Tetragonal TaRh2Cu from first principles

TaRh2Cu was derived from TaRh2Ni (P4/mmm) by replacing Ni by Cu.

Method
r2SCAN: meta-GGA DFT (our DFT code), gave the structure
PBEsol: plane-wave DFT (our DFT code), relaxed for itself

Computing times, on virtual CPUs of a shared AMD EPYC server
Method | k-points | One run
r2SCAN (our DFT code) | 10×10×10 | 44 s on 1 CPU
PBEsol (our DFT code) | 10×10×10 | 32 s on 1 CPU
OFR2 (VASP) | 10×10×10 | not given
rSCAN (GPAW) | 10×10×10 | not given
HSE06 (our DFT code) | 8×8×8 | 69 s on 4 CPUs
One run is the wall time to compute the 4-atom cell from scratch, at fixed geometry with those k-points, plus any analysis of its bands, orbitals and charges, which differs between methods.

The plasma energy is the unscreened one, from the bands' slopes on the Fermi surface, which was sampled on a fine grid of its own, and not on the k-mesh. It is not the plasmon's energy, which is shifted by transitions between bands. Among metals that have been measured, Drude fits to optical data mostly come within 10% of such values for simple and noble metals. They are up to about 40% lower for transition metals and their compounds, and lower still for strongly correlated ones. The mean over directions is a root mean square. Spin-orbit coupling can matter with Ta: in tests on metals with 5d elements, it lowered the plasma energy by 5% typically and 17% at most. The resistivity is only the part that phonons cause in a perfect, ordered crystal, by the Boltzmann equation with harmonic phonons and no thermal expansion. In tests, half of 74 compounds measured 1.1 to 2 times r2SCAN's value, or 1.2 to 2.1 times PBEsol's, in part from their defects. A quarter measured more, carbides often several times as much, and a few about a third less than was computed. Spin-orbit coupling is left out, and can matter with Ta: in tests with Ta, W, Re, Ir and Pt, leaving it out put the resistivity 4 to 36% low. The mean over directions is the inverse of the mean conductivity, and is near a polycrystal's value.

Properties
Method | Formation energy (eV/atom) | Volume per atom (Å³) | Resistivity from phonons at 300 K (mean over directions), in μΩ cm | Drude plasma energy (mean over directions), in eV
r2SCAN | −0.492 | 14.00 | 9.21 | 3.34
PBEsol | −0.463 | 13.82 | 8.96 | 3.37

It has no band gap in r2SCAN, and the states at the Fermi level are mainly Ta d and Rh d. It has none in HSE06 either.

Stability
At 0 K, r2SCAN finds no imaginary vibration in a supercell of 256 atoms.

Structure
Tetragonal, P4/mmm (No. 123), with a = 3.989 Å, c = 3.520 Å
Cu 1c (1/2, 1/2, 0)
Rh 2e (0, 1/2, 1/2)
Ta 1a (0, 0, 0)